Computed properties of NaPF6 (R-3)

NaPF6 was built from NaAsF6 (R-3) by replacing As by P. Relaxed with PBEsol (Quantum ESPRESSO) in place of PBEsol (VASP), this cell has proportions that differ by 2%, so its geometry is uncertain.

How was it computed?
Structure relaxed by PBEsol in the program VASP. Also run on that structure: G0W0@PBE (VASP). Relaxed separately: the machine-learned potential SevenNet-0.

Computing times, on virtual CPUs of a shared Intel Xeon server
Method | k-points | One run
PBEsol (VASP) | 6×6×6 | not given
SCAN (GPAW) | 6×6×6 | 3.7 min on 2 CPUs
PBE0@PBE (GPAW) | 3×3×3 | 53 s on 2 CPUs
G0W0@PBE (VASP) | 3×3×3 | not given
SevenNet-0 | n/a | under 1 s on 1 CPU
One run is the wall time to compute the 8-atom cell from scratch, at fixed geometry with those k-points, plus any analysis of its bands, orbitals and charges, which differs between methods.

The G0W0@PBE gap is rough, as its k-mesh is coarse. The formation energy's elemental references include orthorhombic P.

Where are the atoms?
The crystal is trigonal (R-3). Its primitive cell in fractional coordinates:
a, b, c = 5.45, 5.45, 5.45 Å; α, β, γ = 56.62°, 56.62°, 56.62°
F 0.1981 0.9107 0.6852
F 0.9107 0.6852 0.1981
F 0.6852 0.1981 0.9107
F 0.8019 0.0893 0.3148
F 0.0893 0.3148 0.8019
F 0.3148 0.8019 0.0893
Na 0.5 0.5 0.5
P 0 0 0

What does the calculation predict?
Property | PBEsol | G0W0@PBE | SevenNet-0
Band gap (eV) | 7.40 | 12.47 | n/a
Formation energy (eV/atom) | −2.784 | n/a | −2.690
Volume per atom (Å³) | 13.19 | n/a | 13.70
Mean static permittivity | 3.6 | n/a | n/a
Bulk modulus (GPa) | 9 | n/a | 16

In PBEsol the valence edge is mainly F p. In Quantum ESPRESSO, PBEsol gives a volume per atom of 13.87 Å³. Local-orbital LDA in the program SIESTA disagrees on the volume per atom, giving 10.58 Å³.

What has been measured?
A sample of this composition has been made, with a cell that fits Fm-3m (quoted by Mazej et al., 2007).

What is known of its stability?
At 0 K, PBEsol finds no imaginary vibration at the zone centre.